Relaxed structures: RuNiSi2

One point defect at a time was put into RuNiSi2: Ni-on-Si antisite (site 2 of 2); Ru-on-Ni antisite; Ru vacancy. The perfect cell has 32 atoms. Its lattice was held, and the atoms relaxed.

A neutral Ru-on-Ni antisite in RuNiSi2 (Pmn21), 32-atom cell, relaxed in PBE (Quantum ESPRESSO):
32
Lattice="-6.0952 5.4636 0 6.0952 5.4636 0 0 5.4636 -6.246" pbc="T T T"
Si 0 7.833 -5.897
Si -3.037 13.336 -5.883
Si 0 13.31 -5.896
Si 3.037 13.336 -5.883
Ni -4.568 9.548 -4.996
Ni -1.523 9.541 -4.98
Ni 1.523 9.541 -4.98
Ni 4.568 9.548 -4.996
Ru -1.541 6.801 -4.389
Ru 1.541 6.801 -4.389
Ru -1.55 12.261 -4.33
Ru 1.55 12.261 -4.33
Si 0 5.057 -3.519
Si -3.06 10.551 -3.495
Si 0 10.571 -3.498
Si 3.06 10.551 -3.495
Si -4.552 8.521 -2.753
Si 4.552 8.521 -2.753
Si -1.517 8.568 -2.775
Si 1.517 8.568 -2.775
Ni -2.933 6.849 -1.873
Ni 2.933 6.849 -1.873
Ru 0 6.856 -1.91
Ni 0 12.31 -1.88
Ru -3.043 4.128 -1.228
Ru 0 4.06 -1.244
Ru 3.043 4.128 -1.228
Ru 0 9.659 -1.227
Si -4.54 5.854 -0.397
Si 4.54 5.854 -0.397
Si -1.494 5.804 -0.333
Si 1.494 5.804 -0.333

A neutral Ru vacancy in RuNiSi2 (Pmn21), 32-atom cell, relaxed in PBE (Quantum ESPRESSO):
31
Lattice="-6.0952 5.4636 0 6.0952 5.4636 0 0 5.4636 -6.246" pbc="T T T"
Si -0.003 13.317 -5.895
Si 3.051 13.317 -5.895
Si 0.142 7.825 -5.79
Si 2.906 7.825 -5.79
Ni -1.528 9.538 -4.979
Ni 1.524 9.545 -4.997
Ni 4.575 9.538 -4.979
Ni -4.571 9.564 -4.989
Ru -1.551 6.806 -4.355
Ru -1.496 12.27 -4.355
Ru 1.524 12.262 -4.365
Si 0.044 5.15 -3.548
Si 0.006 10.55 -3.494
Si 3.042 10.55 -3.494
Si -3.092 10.614 -3.548
Si 1.524 8.478 -2.856
Si -4.571 8.553 -2.772
Si -1.548 8.556 -2.769
Si 4.596 8.556 -2.769
Ni -3.031 6.837 -1.878
Ni -0.032 6.861 -1.921
Ni 3.079 6.861 -1.921
Ni -0.017 12.301 -1.878
Ru -3.064 4.109 -1.238
Ru 0.01 4.125 -1.211
Ru 3.038 4.125 -1.211
Ru 0.016 9.573 -1.238
Si -1.554 5.811 -0.352
Si 4.602 5.811 -0.352
Si 1.524 5.852 -0.402
Si -4.571 5.83 -0.341
